Crystal record: TaTi5 (P6/mmm)

This crystal was derived from Ti (P6/mmm) by replacing 16.7% of the Ti by Ta in an ordered pattern.

Structure relaxed by r2SCAN in the program VASP. Also run on that structure: RPA@r2SCAN (VASP). Relaxed separately: PBEsol (VASP).

Computing times, on virtual CPUs of a shared Intel Xeon server
Method | k-points | One run
r2SCAN (VASP) | 9×9×7 | not given
r2SCAN (GPAW) | 9×9×7 | 3.2 min on 6 CPUs
PBEsol (VASP) | 9×9×7 | not given
RPA@r2SCAN (VASP) | n/a | not given
One run is the wall time to compute the 6-atom cell from scratch, at fixed geometry with those k-points, plus any analysis of its bands, orbitals and charges, which differs between methods. The RPA's time for a cell covers about twenty starts of its program, on the primitive cell and several k-meshes, which count as one run.

The RPA's numerical error is about 5 meV per atom in a crystal with a clear gap and 15 in one without, or at times three times that, so it doesn't resolve smaller differences. The density of states is a broadened average over interpolated bands, and can be 20% or more from the value at the Fermi level itself.

The crystal is hexagonal (P6/mmm). Its primitive cell in extended XYZ format, in Å:
6
Lattice="4.612 0 0 -2.306 3.9941 0 0 0 5.611" pbc="T T T"
Ta 0 0 0
Ti 0 0 2.806
Ti 0 2.663 1.38
Ti 0 2.663 4.231
Ti 2.306 1.331 1.38
Ti 2.306 1.331 4.231

At 0 K, PBEsol finds no imaginary vibration at the zone centre, though the machine-learned potential PET-OMat-S finds it unstable, with imaginary vibration at the zone centre (down to 36i cm⁻¹). In r2SCAN it is unstable against its elements. In RPA@r2SCAN (VASP), at the r2SCAN geometry, this crystal's energy of mixing from Ti and Ta in the P6/mmm structure is 2.9 meV/atom. Between two structures, the frozen 4f shell of Ta can add up to 5 meV per atom for each 1% by which their volumes differ.

Property | r2SCAN | PBEsol | RPA@r2SCAN
Formation energy (eV/atom) | 0.021 | 0.026 | 0.050
Volume per atom (Å³) | 17.23 | 16.64 | n/a
Density of states within 0.4 eV of E_F (states/eV per atom) | 1.10 | 1.22 | n/a

It has no band gap in r2SCAN, and the states at the Fermi level are mainly Ti d.

The measured lattice constant a is 4.622 Å (Kadletz, 2017; on samples of about this composition whose sites are disordered), while r2SCAN gives 4.612 Å for the parent's cell size. The measured lattice constant c is 2.832 Å (Kadletz, 2017; on samples of about this composition whose sites are disordered), while r2SCAN gives 2.806 Å for the parent's cell size.